Relaxed structures from a DFT study of Pb on Hf's site in HfO2 (Pca21)

They can include metastable forms and reference structures, such as a clean host or a free molecule. Learned potentials proposed many of the starting structures, and made any amorphous part.

A periodic cell (Hf31O64Pb), relaxed in r2SCAN:
96
Lattice="10.4923 0 0 5.2462 -10.0601 0 5.2462 0 -10.1175" pbc="T T T"
Hf 15.909 -8.887 -10.114
Pb 10.655 -8.849 -10.079
Hf 13.302 -6.183 -10.109
Hf 18.512 -6.194 -10.108
Hf 15.91 -3.852 -10.112
Hf 8.055 -1.179 -10.115
Hf 13.266 -1.191 -10.114
O 11.899 -5.223 -8.856
O 9.269 -4.833 -8.852
O 14.528 -4.84 -8.852
O 11.903 -0.19 -8.852
O 14.538 -9.874 -8.85
O 19.745 -9.903 -8.838
O 17.146 -5.218 -8.844
O 6.683 -0.215 -8.814
O 16.45 -7.884 -8.304
O 8.584 -7.208 -8.311
O 13.83 -7.205 -8.307
O 5.947 -2.868 -8.295
O 11.201 -2.861 -8.312
O 8.578 -2.172 -8.299
O 13.822 -2.179 -8.298
O 11.222 -7.874 -8.167
Hf 12.971 -8.888 -7.556
Hf 18.185 -8.885 -7.581
Hf 10.306 -6.182 -7.565
Hf 15.568 -6.201 -7.581
Hf 7.696 -3.853 -7.582
Hf 12.94 -3.859 -7.58
Hf 5.083 -1.189 -7.564
Hf 10.327 -1.179 -7.584
O 9.079 -9.871 -6.321
O 14.333 -9.88 -6.317
O 6.456 -5.219 -6.321
O 11.699 -5.215 -6.317
O 9.074 -4.838 -6.318
O 14.324 -4.844 -6.325
O 6.46 -0.196 -6.306
O 11.701 -0.186 -6.327
O 7.167 -7.889 -5.773
O 9.787 -7.191 -5.76
O 15.037 -7.203 -5.779
O 7.161 -2.858 -5.777
O 12.409 -2.856 -5.776
O 4.541 -2.174 -5.769
O 9.789 -2.176 -5.775
O 12.433 -7.904 -5.737
Hf 10.666 -8.884 -5.057
Hf 15.911 -8.89 -5.052
Hf 5.42 -3.858 -5.056
Hf 13.287 -1.172 -5.055
Hf 8.044 -6.207 -5.048
Hf 13.289 -6.202 -5.048
Hf 10.665 -3.854 -5.044
Hf 8.041 -1.178 -5.048
O 9.286 -9.873 -3.796
O 14.532 -9.875 -3.8
O 6.661 -5.218 -3.798
O 11.912 -5.217 -3.788
O 9.285 -4.843 -3.791
O 14.533 -4.84 -3.799
O 6.66 -0.191 -3.788
O 11.907 -0.188 -3.806
O 13.828 -7.204 -3.25
O 5.951 -2.859 -3.25
O 8.576 -2.182 -3.254
O 5.953 -7.889 -3.246
O 11.191 -7.889 -3.244
O 8.577 -7.202 -3.248
O 11.196 -2.86 -3.24
O 3.324 -2.169 -3.243
Hf 7.708 -8.897 -2.54
Hf 12.935 -8.885 -2.532
Hf 5.084 -6.192 -2.546
Hf 10.322 -6.204 -2.524
Hf 7.695 -3.861 -2.527
Hf 12.946 -3.853 -2.519
Hf 5.077 -1.172 -2.527
Hf 10.313 -1.176 -2.526
O 9.086 -9.87 -1.265
O 14.261 -9.929 -1.301
O 6.457 -5.21 -1.274
O 11.7 -5.218 -1.261
O 3.831 -4.837 -1.27
O 9.081 -4.837 -1.265
O 1.248 -0.23 -1.288
O 6.436 -0.189 -1.26
O 7.216 -7.862 -0.751
O 12.418 -7.892 -0.716
O 9.8 -7.192 -0.714
O 4.527 -7.121 -0.727
O 1.924 -2.871 -0.701
O 7.158 -2.867 -0.723
O 4.541 -2.176 -0.719
O 9.787 -2.177 -0.713
Hf 5.41 -3.868 -0.002

A periodic cell (Hf31O64Pb, charge +2), relaxed in r2SCAN:
96
Lattice="10.4923 0 0 5.2462 -10.0601 0 5.2462 0 -10.1175" pbc="T T T"
Hf 15.894 -8.881 -10.112
Hf 13.349 -6.044 -10.074
Hf 10.649 -3.878 -10.108
Hf 15.89 -3.792 -10.099
Hf 8.078 -1.189 -10.112
Hf 13.212 -1.209 -10.087
Hf 18.364 -6.133 -10.026
Pb 10.566 -9.112 -9.941
O 14.54 -9.869 -8.851
O 11.875 -5.225 -8.85
O 17.108 -5.182 -8.814
O 9.238 -4.844 -8.849
O 14.521 -4.822 -8.835
O 6.691 -0.272 -8.788
O 11.876 -0.174 -8.845
O 19.675 -9.999 -8.738
O 8.655 -7.286 -8.468
O 16.477 -7.829 -8.359
O 13.819 -7.203 -8.336
O 5.937 -2.873 -8.265
O 11.184 -2.861 -8.326
O 8.582 -2.171 -8.307
O 13.8 -2.219 -8.284
O 11.217 -7.925 -8.201
Hf 18.165 -8.892 -7.568
Hf 10.306 -6.202 -7.579
Hf 15.543 -6.203 -7.552
Hf 10.315 -1.185 -7.572
Hf 12.973 -8.879 -7.543
Hf 12.907 -3.859 -7.546
Hf 7.7 -3.827 -7.549
Hf 5.063 -1.246 -7.483
O 9.054 -9.881 -6.284
O 14.321 -9.887 -6.312
O 6.444 -5.214 -6.321
O 11.678 -5.233 -6.301
O 9.068 -4.858 -6.322
O 14.301 -4.854 -6.308
O 6.445 -0.191 -6.292
O 11.689 -0.187 -6.326
O 7.14 -7.87 -5.835
O 9.757 -7.218 -5.818
O 15.01 -7.21 -5.786
O 12.382 -2.862 -5.771
O 7.149 -2.842 -5.771
O 9.77 -2.187 -5.767
O 12.419 -7.896 -5.742
O 4.511 -2.186 -5.737
Hf 10.651 -8.885 -5.06
Hf 15.894 -8.893 -5.065
Hf 8.041 -6.22 -5.068
Hf 5.417 -3.857 -5.064
Hf 13.27 -6.207 -5.024
Hf 10.651 -3.858 -5.034
Hf 8.03 -1.162 -5.036
Hf 13.261 -1.19 -5.044
O 9.269 -9.876 -3.786
O 14.527 -9.862 -3.784
O 6.658 -5.204 -3.823
O 11.911 -5.218 -3.761
O 9.269 -4.842 -3.788
O 14.524 -4.804 -3.79
O 6.641 -0.185 -3.783
O 11.887 -0.204 -3.806
O 6.017 -7.87 -3.347
O 11.206 -7.862 -3.258
O 8.596 -7.218 -3.29
O 5.956 -2.845 -3.265
O 13.899 -7.211 -3.211
O 11.203 -2.867 -3.212
O 3.305 -2.172 -3.221
O 8.582 -2.149 -3.228
Hf 5.173 -6.151 -2.661
Hf 7.718 -8.933 -2.626
Hf 12.925 -8.872 -2.547
Hf 10.305 -6.195 -2.53
Hf 12.945 -3.871 -2.494
Hf 7.691 -3.83 -2.539
Hf 5.071 -1.179 -2.533
Hf 10.305 -1.177 -2.529
O 9.047 -9.842 -1.253
O 6.478 -5.125 -1.316
O 9.098 -4.769 -1.256
O 1.253 -0.164 -1.282
O 6.412 -0.171 -1.253
O 14.251 -9.878 -1.248
O 11.649 -5.201 -1.229
O 3.848 -5.111 -1.244
O 7.037 -7.638 -0.873
O 5.551 -7.283 -0.811
O 4.517 -2.226 -0.756
O 12.457 -7.848 -0.744
O 9.681 -7.218 -0.744
O 1.939 -2.89 -0.681
O 7.149 -2.854 -0.718
O 9.802 -2.103 -0.679

A periodic cell (Hf31O64Pb, charge -2), relaxed in r2SCAN:
96
Lattice="10.4923 0 0 5.2462 -10.0601 0 5.2462 0 -10.1175" pbc="T T T"
Hf 15.89 -8.873 -10.111
Pb 10.58 -8.787 -10.088
Hf 15.906 -3.847 -10.092
Hf 13.243 -1.195 -10.084
O 11.875 -5.245 -8.863
O 9.246 -4.827 -8.859
O 11.83 -0.213 -8.861
O 14.515 -9.868 -8.849
O 17.129 -5.224 -8.833
O 14.525 -4.858 -8.848
O 19.59 -10.016 -8.717
O 6.723 -0.305 -8.715
O 16.448 -7.897 -8.283
O 8.594 -7.224 -8.329
O 13.829 -7.225 -8.32
O 5.93 -2.887 -8.265
O 11.193 -2.877 -8.299
O 13.826 -2.277 -8.303
O 8.594 -2.202 -8.287
O 11.252 -7.864 -7.937
Hf 18.179 -8.916 -7.594
Hf 10.289 -6.192 -7.55
Hf 15.558 -6.211 -7.588
Hf 7.683 -3.853 -7.584
Hf 12.925 -3.891 -7.579
Hf 5.068 -1.177 -7.564
Hf 10.302 -1.183 -7.602
Hf 12.94 -8.908 -7.538
O 14.339 -9.889 -6.313
O 9.083 -9.845 -6.264
O 6.444 -5.222 -6.319
O 11.692 -5.228 -6.3
O 9.063 -4.833 -6.316
O 14.32 -4.848 -6.329
O 6.444 -0.205 -6.255
O 11.707 -0.198 -6.349
O 7.169 -7.887 -5.776
O 15.034 -7.198 -5.781
O 7.16 -2.855 -5.77
O 12.41 -2.864 -5.758
O 4.53 -2.172 -5.761
O 9.789 -2.174 -5.773
O 9.79 -7.166 -5.72
O 12.472 -7.946 -5.625
Hf 15.916 -8.891 -5.063
Hf 5.417 -3.85 -5.063
Hf 10.663 -8.873 -5.042
Hf 8.039 -6.21 -5.04
Hf 13.285 -6.207 -5.036
Hf 10.656 -3.847 -5.041
Hf 8.041 -1.171 -5.036
Hf 13.283 -1.164 -5.045
O 11.892 -0.158 -3.854
O 9.292 -9.876 -3.774
O 14.537 -9.856 -3.805
O 6.674 -5.183 -3.809
O 11.9 -5.211 -3.783
O 9.283 -4.833 -3.791
O 14.515 -4.819 -3.818
O 6.66 -0.196 -3.761
O 5.946 -7.862 -3.266
O 8.598 -7.199 -3.273
O 5.935 -2.843 -3.251
O 8.578 -2.193 -3.279
O 11.174 -7.891 -3.206
O 13.811 -7.182 -3.244
O 11.175 -2.845 -3.24
O 3.312 -2.149 -3.232
Hf 5.069 -6.161 -2.556
Hf 7.701 -8.894 -2.53
Hf 12.928 -8.883 -2.526
Hf 10.318 -6.195 -2.523
Hf 7.69 -3.845 -2.53
Hf 12.921 -3.82 -2.518
Hf 5.076 -1.153 -2.502
Hf 10.315 -1.153 -2.494
O 1.386 -0.367 -1.387
O 8.902 0 -1.372
O 9.109 -9.814 -1.251
O 6.455 -5.165 -1.287
O 11.71 -5.207 -1.266
O 9.082 -4.814 -1.273
O 3.827 -4.66 -1.288
O 6.399 -0.16 -1.248
O 7.329 -7.771 -0.867
O 4.459 -6.892 -0.814
O 12.446 -7.902 -0.69
O 9.868 -7.132 -0.687
O 1.917 -2.889 -0.652
O 7.137 -2.851 -0.733
O 9.792 -2.18 -0.691
O 4.545 -2.121 -0.684
Hf 8.059 -6.177 -0.006
Hf 13.272 -6.151 -0.022
Hf 5.385 -3.854 -0.01
Hf 2.777 -1.144 0

A periodic cell (Hf31O64Pb, charge -1, atomic moments summing to 0.9 μB), relaxed in r2SCAN:
96
Lattice="10.4923 0 0 5.2462 -10.0601 0 5.2462 0 -10.1175" pbc="T T T"
Hf 15.9 -8.876 -10.111
Pb 10.629 -8.816 -10.075
Hf 13.301 -6.177 -10.115
Hf 15.906 -3.845 -10.1
Hf 13.253 -1.193 -10.1
O 11.883 -5.235 -8.856
O 9.251 -4.822 -8.853
O 11.864 -0.202 -8.854
O 19.659 -9.957 -8.773
O 14.525 -9.867 -8.848
O 17.131 -5.22 -8.834
O 14.521 -4.841 -8.845
O 6.704 -0.261 -8.76
O 16.443 -7.889 -8.289
O 8.585 -7.215 -8.322
O 13.823 -7.21 -8.31
O 5.932 -2.875 -8.276
O 11.19 -2.869 -8.302
O 8.578 -2.182 -8.289
O 13.817 -2.222 -8.293
O 11.23 -7.869 -8.036
Hf 18.174 -8.896 -7.587
Hf 10.288 -6.18 -7.557
Hf 15.557 -6.205 -7.582
Hf 12.926 -3.871 -7.577
Hf 7.683 -3.85 -7.581
Hf 5.072 -1.18 -7.562
Hf 10.308 -1.18 -7.593
Hf 12.954 -8.896 -7.545
O 9.078 -9.855 -6.292
O 14.336 -9.882 -6.312
O 6.447 -5.221 -6.316
O 11.693 -5.222 -6.304
O 9.065 -4.832 -6.313
O 14.318 -4.841 -6.323
O 6.452 -0.202 -6.278
O 11.703 -0.193 -6.335
O 7.169 -7.887 -5.77
O 15.034 -7.196 -5.774
O 7.161 -2.855 -5.77
O 12.408 -2.86 -5.763
O 4.535 -2.169 -5.761
O 9.788 -2.173 -5.772
O 12.454 -7.925 -5.676
O 9.789 -7.174 -5.736
Hf 10.665 -8.876 -5.05
Hf 15.913 -8.887 -5.059
Hf 5.419 -3.851 -5.059
Hf 13.283 -1.167 -5.05
Hf 8.04 -6.208 -5.042
Hf 13.287 -6.203 -5.039
Hf 10.658 -3.846 -5.039
Hf 8.042 -1.173 -5.04
O 9.285 -9.872 -3.785
O 14.531 -9.858 -3.801
O 6.664 -5.2 -3.8
O 11.902 -5.213 -3.782
O 9.28 -4.835 -3.788
O 14.521 -4.824 -3.805
O 6.656 -0.193 -3.772
O 11.894 -0.172 -3.828
O 5.943 -7.874 -3.252
O 8.58 -7.198 -3.254
O 8.572 -2.183 -3.265
O 11.174 -7.89 -3.222
O 13.812 -7.187 -3.239
O 5.937 -2.851 -3.248
O 11.179 -2.851 -3.235
O 3.311 -2.155 -3.234
Hf 5.073 -6.175 -2.551
Hf 7.697 -8.895 -2.532
Hf 12.926 -8.881 -2.528
Hf 10.313 -6.199 -2.522
Hf 7.689 -3.849 -2.527
Hf 12.927 -3.833 -2.517
Hf 5.073 -1.162 -2.513
Hf 10.307 -1.159 -2.505
O 14.2 -9.99 -1.333
O 9.099 -9.837 -1.258
O 6.454 -5.188 -1.28
O 11.699 -5.211 -1.261
O 3.824 -4.75 -1.277
O 9.078 -4.821 -1.266
O 1.32 -0.305 -1.338
O 6.415 -0.174 -1.252
O 7.282 -7.82 -0.803
O 4.498 -6.987 -0.76
O 12.433 -7.893 -0.699
O 9.833 -7.159 -0.697
O 1.922 -2.881 -0.673
O 7.145 -2.859 -0.726
O 9.787 -2.176 -0.698
O 4.543 -2.15 -0.7
Hf 13.262 -6.167 -0.003
Hf 5.396 -3.861 -0.004
Hf 2.794 -1.156 0

A periodic cell (Hf31O64Pb, charge +1, atomic moments summing to 0.9 μB), relaxed in r2SCAN:
96
Lattice="10.4923 0 0 5.2462 -10.0601 0 5.2462 0 -10.1175" pbc="T T T"
Hf 15.88 -8.882 -10.116
Hf 13.349 -6.047 -10.073
Hf 10.645 -3.864 -10.113
Hf 15.893 -3.799 -10.094
Hf 13.206 -1.204 -10.086
Hf 18.377 -6.14 -10.023
Pb 10.513 -9.049 -9.95
O 14.522 -9.868 -8.86
O 11.881 -5.218 -8.855
O 9.241 -4.84 -8.854
O 11.837 -0.187 -8.857
O 17.115 -5.194 -8.811
O 14.531 -4.837 -8.834
O 6.697 -0.279 -8.762
O 19.603 -10.032 -8.7
O 16.475 -7.84 -8.352
O 8.649 -7.273 -8.431
O 13.825 -7.211 -8.343
O 5.939 -2.878 -8.262
O 11.189 -2.862 -8.327
O 13.812 -2.26 -8.295
O 8.587 -2.18 -8.313
O 11.241 -7.889 -8.06
Hf 18.161 -8.91 -7.579
Hf 10.307 -6.196 -7.557
Hf 15.544 -6.209 -7.553
Hf 7.704 -3.826 -7.557
Hf 10.303 -1.186 -7.59
Hf 12.953 -8.884 -7.539
Hf 12.911 -3.866 -7.543
Hf 5.062 -1.228 -7.508
O 9.065 -9.865 -6.265
O 14.33 -9.89 -6.322
O 6.444 -5.215 -6.324
O 11.682 -5.235 -6.288
O 14.304 -4.858 -6.309
O 9.064 -4.85 -6.316
O 6.444 -0.197 -6.28
O 11.698 -0.197 -6.345
O 7.148 -7.875 -5.833
O 9.77 -7.2 -5.777
O 15.019 -7.207 -5.783
O 12.386 -2.865 -5.766
O 7.152 -2.843 -5.777
O 4.513 -2.184 -5.753
O 9.777 -2.189 -5.778
O 12.451 -7.924 -5.672
Hf 10.656 -8.885 -5.053
Hf 15.899 -8.902 -5.08
Hf 8.046 -6.227 -5.063
Hf 5.417 -3.851 -5.074
Hf 13.275 -6.21 -5.012
Hf 10.653 -3.853 -5.024
Hf 8.035 -1.161 -5.044
Hf 13.269 -1.188 -5.048
O 9.269 -9.881 -3.778
O 14.532 -9.855 -3.804
O 6.665 -5.196 -3.833
O 11.912 -5.223 -3.753
O 9.272 -4.846 -3.784
O 14.524 -4.791 -3.794
O 6.645 -0.195 -3.779
O 11.883 -0.198 -3.839
O 6.008 -7.873 -3.354
O 8.589 -7.223 -3.285
O 5.957 -2.835 -3.281
O 8.596 -2.163 -3.267
O 11.193 -7.872 -3.235
O 13.902 -7.202 -3.197
O 11.203 -2.874 -3.205
O 3.301 -2.173 -3.226
Hf 5.185 -6.141 -2.67
Hf 7.7 -8.95 -2.623
Hf 12.924 -8.881 -2.553
Hf 10.3 -6.2 -2.528
Hf 12.945 -3.871 -2.49
Hf 7.698 -3.821 -2.548
Hf 5.069 -1.178 -2.529
Hf 10.304 -1.169 -2.516
O 14.169 -9.997 -1.328
O 6.479 -5.056 -1.34
O 9.094 -4.767 -1.255
O 1.304 -0.242 -1.329
O 6.374 -0.156 -1.254
O 9.045 -9.821 -1.247
O 11.653 -5.216 -1.225
O 3.851 -5.108 -1.246
O 7.052 -7.595 -0.922
O 5.607 -7.147 -0.834
O 4.503 -2.219 -0.76
O 12.49 -7.866 -0.728
O 9.702 -7.202 -0.735
O 1.949 -2.917 -0.665
O 7.139 -2.825 -0.738
O 9.807 -2.125 -0.677
Hf 2.794 -1.167 -0.003

A periodic cell (Hf31O64Pb, charge +2), relaxed in r2SCAN:
96
Lattice="10.4923 0 0 5.2462 -10.0601 0 5.2462 0 -10.1175" pbc="T T T"
Hf 15.959 -9.022 -10.071
Hf 18.498 -6.184 -10.088
Hf 10.616 -3.84 -10.087
Hf 15.933 -3.818 -10.103
Hf 8.05 -1.156 -10.094
Hf 13.26 -1.224 -10.088
Pb 10.539 -8.895 -10.031
Hf 13.257 -5.929 -9.945
O 19.697 -9.918 -8.786
O 14.504 -9.846 -8.834
O 17.146 -5.202 -8.835
O 11.863 -5.118 -8.772
O 9.249 -4.83 -8.837
O 14.538 -4.777 -8.825
O 6.653 -0.191 -8.81
O 11.876 -0.194 -8.833
O 16.437 -7.87 -8.325
O 11.288 -7.777 -8.333
O 8.592 -7.226 -8.332
O 13.827 -7.126 -8.265
O 5.949 -2.848 -8.293
O 11.174 -2.817 -8.276
O 13.809 -2.16 -8.259
O 8.561 -2.149 -8.299
Hf 12.969 -8.852 -7.557
Hf 10.294 -6.155 -7.551
Hf 7.683 -3.827 -7.559
Hf 18.164 -8.871 -7.545
Hf 15.572 -6.197 -7.545
Hf 12.918 -3.786 -7.49
Hf 5.083 -1.188 -7.529
Hf 10.292 -1.161 -7.54
O 9.071 -9.853 -6.3
O 14.315 -9.844 -6.291
O 6.451 -5.195 -6.304
O 11.679 -5.19 -6.28
O 9.067 -4.816 -6.309
O 14.317 -4.826 -6.302
O 6.452 -0.154 -6.305
O 11.686 -0.163 -6.306
O 7.146 -7.871 -5.763
O 12.4 -7.86 -5.778
O 9.771 -7.187 -5.812
O 7.144 -2.826 -5.761
O 4.53 -2.168 -5.75
O 9.766 -2.15 -5.754
O 15.038 -7.185 -5.746
O 12.385 -2.832 -5.731
Hf 10.663 -8.854 -5.06
Hf 8.03 -6.187 -5.058
Hf 13.285 -1.158 -5.05
Hf 15.897 -8.874 -5.015
Hf 13.281 -6.187 -5.044
Hf 5.414 -3.852 -5.035
Hf 10.641 -3.821 -5.033
Hf 8.03 -1.153 -5.028
O 9.29 -9.876 -3.806
O 14.531 -9.86 -3.763
O 6.655 -5.219 -3.771
O 11.888 -5.206 -3.771
O 9.266 -4.813 -3.79
O 14.514 -4.826 -3.784
O 6.647 -0.171 -3.776
O 11.903 -0.205 -3.791
O 11.194 -7.859 -3.251
O 8.643 -7.207 -3.336
O 6.021 -7.876 -3.176
O 13.84 -7.208 -3.247
O 5.959 -2.876 -3.212
O 11.18 -2.85 -3.21
O 3.329 -2.166 -3.237
O 8.575 -2.16 -3.212
Hf 7.804 -8.928 -2.646
Hf 10.331 -6.139 -2.605
Hf 12.918 -8.871 -2.53
Hf 5.079 -6.183 -2.545
Hf 7.691 -3.854 -2.512
Hf 12.944 -3.837 -2.515
Hf 5.078 -1.189 -2.523
Hf 10.311 -1.154 -2.506
O 9.12 -9.923 -1.288
O 14.238 -9.906 -1.261
O 3.812 -4.847 -1.251
O 1.266 -0.001 -1.269
O 6.456 -5.257 -1.206
O 11.663 -5.233 -1.238
O 9.106 -4.848 -1.249
O 6.468 -0.245 -1.243
O 8.036 -7.721 -0.83
O 9.506 -7.376 -0.758
O 12.283 -7.847 -0.729
O 4.559 -7.143 -0.721
O 7.18 -2.926 -0.667
O 1.906 -2.815 -0.725
O 4.541 -2.173 -0.696
O 9.803 -2.128 -0.683

A periodic cell (Hf63O128Pb), relaxed in r2SCAN:
192
Lattice="0 10.0601 10.1175 0 10.0601 -10.1175 -10.4923 10.0601 0" pbc="T T T"
O -1.24 10.214 -8.833
O -3.838 14.909 -8.843
O -6.454 15.277 -8.85
O -9.049 19.902 -8.804
O -1.91 12.914 -8.309
O -7.157 17.94 -8.301
Hf -0.16 8.866 -7.56
Hf -2.803 11.239 -7.577
Hf -5.42 13.918 -7.579
Hf -8.039 16.259 -7.581
O -1.415 10.248 -6.321
O -4.042 14.905 -6.318
O -6.662 15.275 -6.321
O -9.279 19.926 -6.3
O -0.704 7.885 -5.766
O -3.329 12.235 -5.772
O -5.951 12.916 -5.776
O -0.709 12.929 -5.75
O -8.574 17.262 -5.775
O -3.333 17.267 -5.773
O -5.954 17.944 -5.77
O -8.552 22.281 -5.732
Hf -5.073 11.236 -5.051
Hf -7.693 13.914 -5.053
Hf -10.315 16.262 -5.056
Hf -2.45 8.89 -5.049
Hf -2.453 13.916 -5.043
Hf -5.076 16.266 -5.048
Hf -7.7 18.944 -5.042
Hf -10.317 21.299 -5.05
O -1.205 5.222 -3.8
O -3.829 9.875 -3.792
O -6.45 10.245 -3.795
O -1.204 10.249 -3.792
O -9.075 14.904 -3.798
O -3.833 14.903 -3.791
O -6.454 15.277 -3.79
O -1.206 15.274 -3.788
O -9.077 19.934 -3.783
O -3.83 19.932 -3.793
O -6.453 20.308 -3.787
O -9.075 24.966 -3.786
O -7.155 12.914 -3.255
O -1.917 17.935 -3.257
O -1.918 7.89 -3.242
O -4.538 12.233 -3.244
O -1.921 12.919 -3.236
O -9.787 17.263 -3.247
O -4.542 17.263 -3.242
O -7.167 17.947 -3.24
O -9.791 22.293 -3.237
O -7.164 22.982 -3.234
Hf -0.164 3.869 -2.549
Hf -2.795 6.208 -2.522
Hf -5.413 8.888 -2.522
Hf -0.17 8.888 -2.521
Hf -8.032 11.226 -2.542
Hf -2.792 11.233 -2.519
Hf -5.416 13.914 -2.522
Hf -0.172 13.915 -2.518
Hf -8.045 16.266 -2.52
Hf -2.796 16.257 -2.526
Hf -5.423 18.946 -2.519
Hf -8.044 21.296 -2.519
O -1.418 5.224 -1.267
O -4.035 9.872 -1.263
O -1.414 10.247 -1.263
O -6.647 10.25 -1.266
O -9.284 14.917 -1.272
O -4.038 14.898 -1.263
O -6.657 15.283 -1.263
O -1.417 15.274 -1.263
O -9.289 19.935 -1.259
O -4.064 19.934 -1.26
O -6.671 20.307 -1.259
O -9.287 24.962 -1.261
O -8.517 12.264 -0.754
O -0.724 2.942 -0.732
O -3.33 7.204 -0.713
O -5.948 7.885 -0.718
O -0.706 7.888 -0.714
O -3.326 12.231 -0.713
O -5.941 12.925 -0.712
O -0.706 12.917 -0.711
O -8.578 17.266 -0.713
O -3.334 17.253 -0.724
O -5.955 17.945 -0.711
O -0.707 17.937 -0.714
O -8.576 22.294 -0.712
O -3.325 22.294 -0.713
O -5.951 22.978 -0.713
O -8.566 27.313 -0.701
Hf -2.473 3.87 0.015
Hf -5.077 6.205 0.01
Hf -7.681 8.881 0.007
Hf -2.449 8.887 0.008
Hf -5.071 11.236 0.007
Pb -10.324 11.269 0.041
Hf -7.682 13.94 0.013
Hf -2.45 13.915 0.008
Hf -10.324 16.263 0.006
Hf -5.074 16.262 0.005
Hf -7.7 18.946 0.009
Hf -2.471 18.927 0.005
Hf -10.32 21.295 0.008
Hf -5.078 21.294 0.009
Hf -7.697 23.976 0.009
Hf -10.32 26.322 0.009
O -1.222 5.231 1.27
O -3.827 9.874 1.266
O -6.442 10.245 1.272
O -1.205 10.248 1.265
O -9.081 14.9 1.267
O -3.831 14.903 1.266
O -6.452 15.282 1.27
O -1.207 15.275 1.266
O -9.077 19.934 1.267
O -3.836 19.933 1.268
O -6.455 20.307 1.268
O -9.075 24.959 1.267
O -4.54 7.206 1.814
O -1.92 7.892 1.818
O -4.537 12.235 1.816
O -7.156 12.916 1.813
O -1.916 12.916 1.815
O -9.788 17.262 1.816
O -4.537 17.267 1.809
O -7.165 17.947 1.819
O -1.914 17.943 1.822
O -9.786 22.293 1.816
O -4.539 22.299 1.815
O -7.163 22.977 1.816
O -9.788 27.31 1.826
O -9.762 12.251 1.954
Hf -2.799 6.212 2.541
Hf -5.414 8.884 2.541
Hf -0.171 8.886 2.534
Hf -2.794 11.234 2.535
Hf -5.416 13.915 2.539
Hf -0.171 13.915 2.535
Hf -8.044 16.266 2.541
Hf -2.796 16.263 2.539
Hf -5.419 18.947 2.536
Hf -8.042 21.294 2.536
Hf -0.19 3.882 2.56
Hf -8.013 11.236 2.569
O -1.422 5.224 3.806
O -4.036 9.874 3.796
O -6.651 10.241 3.809
O -1.414 10.247 3.791
O -9.286 14.908 3.805
O -4.039 14.905 3.797
O -6.662 15.277 3.797
O -1.414 15.277 3.793
O -9.286 19.934 3.792
O -4.041 19.936 3.798
O -6.662 20.307 3.796
O -9.284 24.96 3.795
O -0.704 7.887 4.342
O -3.328 12.232 4.344
O -5.951 12.915 4.343
O -0.704 12.918 4.342
O -8.576 17.265 4.346
O -3.327 17.266 4.345
O -5.95 17.946 4.343
O -8.573 22.293 4.343
Hf -2.448 8.889 5.063
Hf -5.072 11.233 5.069
Hf -7.692 13.92 5.077
Hf -2.451 13.915 5.064
Hf -10.32 16.269 5.076
Hf -5.072 16.265 5.067
Hf -7.695 18.945 5.063
Hf -10.321 21.294 5.062
O -1.204 10.246 6.315
O -3.828 14.904 6.327
O -6.449 15.279 6.329
O -9.077 19.933 6.313
O -4.547 12.235 6.871
O -1.913 12.916 6.863
O -9.785 17.26 6.878
O -4.539 17.266 6.873
O -7.163 17.948 6.875
O -9.785 22.294 6.87
Hf -0.18 8.88 7.591
Hf -2.803 11.237 7.589
Hf -5.419 13.917 7.598
Hf -8.039 16.266 7.603
O -1.481 10.185 8.815
O -9.243 19.889 8.828
O -4.042 14.906 8.859
O -6.662 15.277 8.857
